Relaxed structures: SrCaZn2Si2

Films of SrCaZn2Si2 with (11-20) faces were cut to different thicknesses. Each has the bulk's composition, and bare surfaces. Indices refer to the conventional cell of the ordered crystal (P-3m1). The in-plane lattice was held at the bulk's, and all atoms relaxed.

The (11-20) surface of SrCaZn2Si2 (P-3m1), 4.2 Å film, relaxed in r2SCAN:
12
Lattice="8.6414 0 0 0 7.3383 0 0 0 15.106" pbc="T T F"
Ca 4.321 3.669 5.694
Si 6.078 1.332 6.542
Si 2.564 6.007 6.542
Zn 3.376 0.928 6.743
Zn 5.265 6.411 6.743
Sr 0 3.669 7.18
Sr 0 0 7.926
Zn 5.265 2.741 8.363
Zn 3.376 4.597 8.363
Si 2.564 2.338 8.564
Si 6.078 5.001 8.564
Ca 4.321 0 9.412

The (11-20) surface of SrCaZn2Si2 (P-3m1), 4.2 Å film, relaxed in PBEsol:
12
Lattice="8.4707 0 0 0 7.2955 0 0 0 15.106" pbc="T T F"
Ca 4.235 3.648 5.705
Si 5.963 1.309 6.548
Si 2.508 5.986 6.548
Zn 3.319 0.951 6.719
Zn 5.152 6.344 6.719
Sr 0 3.648 7.159
Sr 0 0 7.947
Zn 5.152 2.697 8.387
Zn 3.319 4.599 8.387
Si 2.508 2.339 8.558
Si 5.963 4.957 8.558
Ca 4.235 0 9.401

The (11-20) surface of SrCaZn2Si2 (P-3m1), 6.3 Å film, relaxed in r2SCAN:
18
Lattice="8.6414 0 0 0 7.3383 0 0 0 17.212" pbc="T T F"
Si 6.334 1.451 6.352
Sr 0 3.669 6.395
Si 2.307 5.888 6.352
Ca 4.321 3.669 6.605
Zn 2.33 0.869 6.686
Zn 6.311 6.469 6.686
Sr 0 0 8.606
Ca 4.321 0 8.606
Zn 6.42 2.338 8.606
Si 2.195 2.49 8.606
Si 6.447 4.848 8.606
Zn 2.221 5 8.606
Zn 2.33 0.869 10.526
Zn 6.311 6.469 10.526
Ca 4.321 3.669 10.607
Sr 0 3.669 10.817
Si 6.334 1.451 10.86
Si 2.307 5.888 10.86

The (11-20) surface of SrCaZn2Si2 (P-3m1), 6.3 Å film, relaxed in PBEsol:
18
Lattice="8.4707 0 0 0 7.2955 0 0 0 17.212" pbc="T T F"
Si 6.187 1.403 6.364
Sr 0 3.648 6.413
Si 2.284 5.892 6.364
Zn 2.333 0.942 6.64
Ca 4.235 3.648 6.589
Zn 6.138 6.354 6.64
Sr 0 0 8.606
Ca 4.235 0 8.606
Zn 6.269 2.318 8.606
Si 2.147 2.494 8.606
Si 6.323 4.802 8.606
Zn 2.202 4.977 8.606
Zn 2.333 0.942 10.572
Ca 4.235 3.648 10.623
Zn 6.138 6.354 10.572
Si 6.187 1.403 10.848
Sr 0 3.648 10.799
Si 2.284 5.892 10.848

The (11-20) surface of SrCaZn2Si2 (P-3m1), 8.4 Å film, relaxed in r2SCAN:
24
Lattice="8.6414 0 0 0 7.3383 0 0 0 19.318" pbc="T T F"
Sr 0 3.669 6.401
Si 6.293 1.414 6.458
Si 2.349 5.924 6.458
Ca 4.321 3.669 6.611
Zn 2.453 0.893 6.721
Zn 6.188 6.445 6.721
Sr 0 0 8.526
Si 2.196 2.47 8.532
Si 6.446 4.868 8.532
Zn 6.435 2.419 8.624
Zn 2.207 4.919 8.624
Ca 4.321 0 8.807
Ca 4.321 3.669 10.511
Zn 2.207 1.25 10.694
Zn 6.435 6.089 10.694
Si 6.446 1.199 10.786
Sr 0 3.669 10.792
Si 2.196 6.14 10.786
Zn 6.188 2.776 12.597
Zn 2.453 4.562 12.597
Ca 4.321 0 12.707
Sr 0 0 12.917
Si 2.349 2.255 12.86
Si 6.293 5.084 12.86

The (11-20) surface of SrCaZn2Si2 (P-3m1), 8.4 Å film, relaxed in PBEsol (doubtful: this method may have relaxed the cell to another structure than the given one):
24
Lattice="8.4707 0 0 0 7.2955 0 0 0 19.318" pbc="T T F"
Sr 0 3.648 6.435
Si 5.861 1.315 6.489
Si 2.61 5.981 6.489
Ca 4.235 3.648 6.647
Zn 3.052 0.983 6.684
Zn 5.419 6.312 6.684
Sr 0 0 8.301
Si 2.078 2.439 8.496
Si 6.393 4.857 8.496
Zn 6.349 2.387 8.631
Zn 2.122 4.908 8.631
Ca 4.235 0 9.063
Ca 4.235 3.648 10.255
Zn 2.122 1.26 10.687
Zn 6.349 6.035 10.687
Si 6.393 1.209 10.822
Si 2.078 6.086 10.822
Sr 0 3.648 11.017
Zn 5.419 2.664 12.634
Zn 3.052 4.631 12.634
Ca 4.235 0 12.671
Si 2.61 2.333 12.829
Si 5.861 4.963 12.829
Sr 0 0 12.883

The (11-20) surface of SrCaZn2Si2 (P-3m1), 10.5 Å film, relaxed in r2SCAN:
30
Lattice="8.6414 0 0 0 7.3383 0 0 0 21.424" pbc="T T F"
Si 5.952 1.332 6.403
Sr 0 3.669 6.422
Si 2.69 6.006 6.403
Zn 3.16 0.968 6.624
Zn 5.481 6.37 6.624
Ca 4.321 3.669 6.654
Sr 0 0 8.226
Si 2.198 2.459 8.534
Si 6.444 4.879 8.534
Zn 6.352 2.399 8.581
Zn 2.289 4.939 8.581
Ca 4.321 0 8.998
Zn 2.073 1.216 10.712
Si 6.517 1.231 10.712
Sr 0 3.669 10.712
Ca 4.321 3.669 10.712
Si 2.124 6.108 10.712
Zn 6.568 6.122 10.712
Ca 4.321 0 12.426
Zn 6.352 2.399 12.843
Zn 2.289 4.939 12.843
Si 2.198 2.459 12.89
Si 6.444 4.879 12.89
Sr 0 0 13.198
Zn 3.16 0.968 14.8
Ca 4.321 3.669 14.77
Zn 5.481 6.37 14.8
Si 5.952 1.332 15.021
Sr 0 3.669 15.002
Si 2.69 6.006 15.021

The (11-20) surface of SrCaZn2Si2 (P-3m1), 10.5 Å film, relaxed in PBEsol:
30
Lattice="8.4707 0 0 0 7.2955 0 0 0 21.424" pbc="T T F"
Si 5.833 1.321 6.422
Si 2.638 5.975 6.422
Sr 0 3.648 6.46
Zn 3.123 0.978 6.634
Zn 5.348 6.318 6.634
Ca 4.235 3.648 6.677
Sr 0 0 8.225
Si 2.155 2.439 8.545
Si 6.316 4.856 8.545
Zn 6.228 2.385 8.595
Zn 2.242 4.91 8.595
Ca 4.235 0 9.02
Zn 1.997 1.211 10.712
Si 6.425 1.222 10.712
Sr 0 3.648 10.712
Ca 4.235 3.648 10.712
Si 2.046 6.073 10.712
Zn 6.474 6.084 10.712
Ca 4.235 0 12.404
Zn 6.228 2.385 12.829
Zn 2.242 4.91 12.829
Si 2.155 2.439 12.879
Si 6.316 4.856 12.879
Sr 0 0 13.198
Ca 4.235 3.648 14.747
Zn 3.123 0.978 14.79
Zn 5.348 6.318 14.79
Si 5.833 1.321 15.002
Sr 0 3.648 14.964
Si 2.638 5.975 15.002
